Relaxed structures: NbGeAs

In NbGeAs, every Ge atom was replaced by Sn or Pb. Each began in the structure of NbGeAs, and the atoms and the lattice relaxed within its symmetry.

NbGeAs (P4/nmm), relaxed in r2SCAN (VASP):
{"group": "P4/nmm", "origin": 2, "cell": {"a": 3.584, "c": 7.94}, "sites": [["As", "2c", 0.25, 0.25, 0.3897], ["Ge", "2a", 0.25, 0.75, 0], ["Nb", "2c", 0.25, 0.25, 0.7386]]}

NbGeAs (P4/nmm), relaxed in PBEsol (VASP):
{"group": "P4/nmm", "origin": 2, "cell": {"a": 3.552, "c": 7.908}, "sites": [["As", "2c", 0.25, 0.25, 0.3906], ["Ge", "2a", 0.25, 0.75, 0], ["Nb", "2c", 0.25, 0.25, 0.7393]]}

NbGeAs (P4/nmm), relaxed in vdW-DF3-opt1 (Quantum ESPRESSO):
{"group": "P4/nmm", "origin": 2, "cell": {"a": 3.574, "c": 7.932}, "sites": [["As", "2c", 0.25, 0.25, 0.389], ["Ge", "2a", 0.25, 0.75, 0], ["Nb", "2c", 0.25, 0.25, 0.7396]]}

NbGeAs (P4/nmm), relaxed in LAK (VASP):
{"group": "P4/nmm", "origin": 2, "cell": {"a": 3.617, "c": 8.033}, "sites": [["As", "2c", 0.25, 0.25, 0.391], ["Ge", "2a", 0.25, 0.75, 0], ["Nb", "2c", 0.25, 0.25, 0.7384]]}

NbGeAs (P4/nmm), relaxed in HSE06 (VASP):
{"group": "P4/nmm", "origin": 2, "cell": {"a": 3.564, "c": 7.894}, "sites": [["As", "2c", 0.25, 0.25, 0.3923], ["Ge", "2a", 0.25, 0.75, 0], ["Nb", "2c", 0.25, 0.25, 0.738]]}

NbGeAs (P4/nmm), relaxed in vdW-DF-C09 (SIESTA):
{"group": "P4/nmm", "origin": 2, "cell": {"a": 3.594, "c": 7.927}, "sites": [["As", "2c", 0.25, 0.25, 0.3878], ["Ge", "2a", 0.25, 0.75, 0], ["Nb", "2c", 0.25, 0.25, 0.7387]]}

NbSnAs (P4/nmm), relaxed in PBEsol (VASP):
{"group": "P4/nmm", "origin": 2, "cell": {"a": 3.802, "c": 8.076}, "sites": [["As", "2c", 0.25, 0.25, 0.3897], ["Nb", "2c", 0.25, 0.25, 0.7235], ["Sn", "2a", 0.25, 0.75, 0]]}

NbSnAs (P4/nmm), relaxed in vdW-DF3-opt1 (Quantum ESPRESSO):
{"group": "P4/nmm", "origin": 2, "cell": {"a": 3.822, "c": 8.108}, "sites": [["As", "2c", 0.25, 0.25, 0.3888], ["Nb", "2c", 0.25, 0.25, 0.7236], ["Sn", "2a", 0.25, 0.75, 0]]}

NbSnAs (P4/nmm), relaxed in vdW-DF-C09 (SIESTA):
{"group": "P4/nmm", "origin": 2, "cell": {"a": 3.838, "c": 8.112}, "sites": [["As", "2c", 0.25, 0.25, 0.3879], ["Nb", "2c", 0.25, 0.25, 0.7232], ["Sn", "2a", 0.25, 0.75, 0]]}

NbPbAs (P4/nmm), relaxed in PBEsol (VASP):
{"group": "P4/nmm", "origin": 2, "cell": {"a": 3.917, "c": 8.143}, "sites": [["As", "2c", 0.25, 0.25, 0.3883], ["Nb", "2c", 0.25, 0.25, 0.7154], ["Pb", "2a", 0.25, 0.75, 0]]}

NbPbAs (P4/nmm), relaxed in vdW-DF3-opt1 (Quantum ESPRESSO):
{"group": "P4/nmm", "origin": 2, "cell": {"a": 3.94, "c": 8.172}, "sites": [["As", "2c", 0.25, 0.25, 0.387], ["Nb", "2c", 0.25, 0.25, 0.7149], ["Pb", "2a", 0.25, 0.75, 0]]}

NbPbAs (P4/nmm), relaxed in LAK (VASP):
{"group": "P4/nmm", "origin": 2, "cell": {"a": 4.022, "c": 8.341}, "sites": [["As", "2c", 0.25, 0.25, 0.3885], ["Nb", "2c", 0.25, 0.25, 0.7129], ["Pb", "2a", 0.25, 0.75, 0]]}

NbPbAs (P4/nmm), relaxed in HSE06 (VASP):
{"group": "P4/nmm", "origin": 2, "cell": {"a": 3.914, "c": 8.163}, "sites": [["As", "2c", 0.25, 0.25, 0.3904], ["Nb", "2c", 0.25, 0.25, 0.7171], ["Pb", "2a", 0.25, 0.75, 0]]}

NbPbAs (P4/nmm), relaxed in vdW-DF-C09 (SIESTA):
{"group": "P4/nmm", "origin": 2, "cell": {"a": 3.965, "c": 8.156}, "sites": [["As", "2c", 0.25, 0.25, 0.3851], ["Nb", "2c", 0.25, 0.25, 0.7142], ["Pb", "2a", 0.25, 0.75, 0]]}

NbSnAs (P4/nmm), held on the lattice of NbGeAs, relaxed in r2SCAN (VASP):
{"group": "P4/nmm", "origin": 2, "cell": {"a": 3.584, "c": 7.94}, "sites": [["As", "2c", 0.25, 0.25, 0.3918], ["Nb", "2c", 0.25, 0.25, 0.7228], ["Sn", "2a", 0.25, 0.75, 0]]}

NbSnAs (P4/nmm), held on the lattice of NbGeAs, relaxed in PBEsol (VASP):
{"group": "P4/nmm", "origin": 2, "cell": {"a": 3.552, "c": 7.908}, "sites": [["As", "2c", 0.25, 0.25, 0.3927], ["Nb", "2c", 0.25, 0.25, 0.7234], ["Sn", "2a", 0.25, 0.75, 0]]}

NbSnAs (P4/nmm), held on the lattice of NbGeAs, relaxed in vdW-DF3-opt1 (Quantum ESPRESSO):
{"group": "P4/nmm", "origin": 2, "cell": {"a": 3.574, "c": 7.933}, "sites": [["As", "2c", 0.25, 0.25, 0.3915], ["Nb", "2c", 0.25, 0.25, 0.7234], ["Sn", "2a", 0.25, 0.75, 0]]}

NbSnAs (P4/nmm), held on the lattice of NbGeAs, relaxed in vdW-DF-C09 (SIESTA):
{"group": "P4/nmm", "origin": 2, "cell": {"a": 3.594, "c": 7.928}, "sites": [["As", "2c", 0.25, 0.25, 0.3901], ["Nb", "2c", 0.25, 0.25, 0.7228], ["Sn", "2a", 0.25, 0.75, 0]]}
